Tetragonal Ca3ScPt4 from first principles

The starting structure is a calculated one from the Alexandria database (agm005982365).

How was it computed?
Our DFT code relaxed the cell in PBEsol, with our DFT code's soft PAW datasets, plane waves to 420 eV, Gaussian smearing of 0.1 eV. A copy was also relaxed with the hybrid HSE06 (our DFT code) and the machine-learned potential SevenNet-0.

Computing times, on virtual CPUs of a shared AMD EPYC server
Method | k-points | One run
PBEsol (our DFT code) | 12×12×3 | 51 s on 1 CPU
r2SCAN (our DFT code) | 12×12×3 | 52 s on 1 CPU
mBEEF (VASP) | 12×12×3 | not given
HSE06 (our DFT code) | 10×10×3 | 75 s on 8 CPUs
HSE03 (our DFT code) | 10×10×3 | 46 s on 8 CPUs
SevenNet-0 | n/a | under 1 s on 1 CPU
One run is the wall time to compute the 8-atom cell from scratch, at fixed geometry with those k-points, plus any analysis of its bands, orbitals and charges, which differs between methods.

PBEsol: This metal's shear constants change too much with the k-mesh or smearing to give. HSE06 tends to make a metal's bands too wide and its moments too large, so a GGA is often nearer to measurement. The density of states is a broadened average over interpolated bands, and can be 20% or more from the value at the Fermi level itself.

Where are the atoms?
The crystal is tetragonal (P4/mmm). Its primitive cell in JSON:
{"lattice_angstrom": [[3.3301, 0.0, 0.0], [0.0, 3.3301, 0.0], [0.0, 0.0, 14.0542]], "species": ["Ca", "Ca", "Ca", "Sc", "Pt", "Pt", "Pt", "Pt"], "fractional": [[0.0, 0.0, 0.0], [0.0, 0.0, 0.253], [0.0, 0.0, 0.747], [0.0, 0.0, 0.5], [0.5, 0.5, 0.128], [0.5, 0.5, 0.872], [0.5, 0.5, 0.3942], [0.5, 0.5, 0.6058]]}

What is known of its stability?
At 0 K, PBEsol finds no imaginary vibration at the zone centre.

What does the calculation predict?
Property | PBEsol | HSE06 | SevenNet-0
Formation energy (eV/atom) | −0.911 | −1.023 | −0.980
Volume per atom (Å³) | 19.48 | 20.29 | 20.64
Bulk modulus (GPa) | 90 | n/a | 72
Density of states at E_F (states/eV per atom) | 0.48 | 0.36 | n/a

It has no band gap in PBEsol. It has none in HSE06 or HSE03 either. With 16×16×4 k-points in place of 12×12×3, PBEsol gives a density of states at E_F of 0.44 states/eV per atom.